Relaxed structures: GeBi2Te4

In GeBi2Te4, every Bi atom was replaced by Ga or In. Each began in the structure of GeBi2Te4, and the atoms and the lattice relaxed within its symmetry.

GeBi2Te4 (R-3m), relaxed in r2SCAN+rVV10 (VASP):
{"group": "R-3m", "cell": {"a": 4.34, "c": 41.942}, "sites": [["Bi", "6c", 0, 0, 0.4226], ["Ge", "3a", 0, 0, 0], ["Te", "6c", 0, 0, 0.1309], ["Te", "6c", 0, 0, 0.294]]}

GeGa2Te4 (R-3m), relaxed in r2SCAN+rVV10 (VASP):
{"group": "R-3m", "cell": {"a": 4.051, "c": 40.084}, "sites": [["Ga", "6c", 0, 0, 0.4245], ["Ge", "3a", 0, 0, 0], ["Te", "6c", 0, 0, 0.1251], ["Te", "6c", 0, 0, 0.291]]}

GeIn2Te4 (R-3m), relaxed in r2SCAN+rVV10 (VASP):
{"group": "R-3m", "cell": {"a": 4.244, "c": 40.63}, "sites": [["Ge", "3a", 0, 0, 0], ["In", "6c", 0, 0, 0.4236], ["Te", "6c", 0, 0, 0.1269], ["Te", "6c", 0, 0, 0.2925]]}

GeIn2Te4 (R-3m), relaxed in rev-vdW-DF2 (Quantum ESPRESSO):
{"group": "R-3m", "cell": {"a": 4.283, "c": 39.741}, "sites": [["Ge", "3a", 0, 0, 0], ["In", "6c", 0, 0, 0.4254], ["Te", "6c", 0, 0, 0.1301], ["Te", "6c", 0, 0, 0.2917]]}

GeIn2Te4 (R-3m), held on the lattice of GeBi2Te4, relaxed in r2SCAN+rVV10 (VASP):
{"group": "R-3m", "cell": {"a": 4.335, "c": 42.123}, "sites": [["Ge", "3a", 0, 0, 0], ["In", "6c", 0, 0, 0.4203], ["Te", "6c", 0, 0, 0.1214], ["Te", "6c", 0, 0, 0.2944]]}

GeIn2Te4 (R-3m), held on the lattice of GeBi2Te4, relaxed in rev-vdW-DF2 (Quantum ESPRESSO):
{"group": "R-3m", "cell": {"a": 4.36, "c": 41.489}, "sites": [["Ge", "3a", 0, 0, 0], ["In", "6c", 0, 0, 0.4221], ["Te", "6c", 0, 0, 0.1244], ["Te", "6c", 0, 0, 0.2936]]}
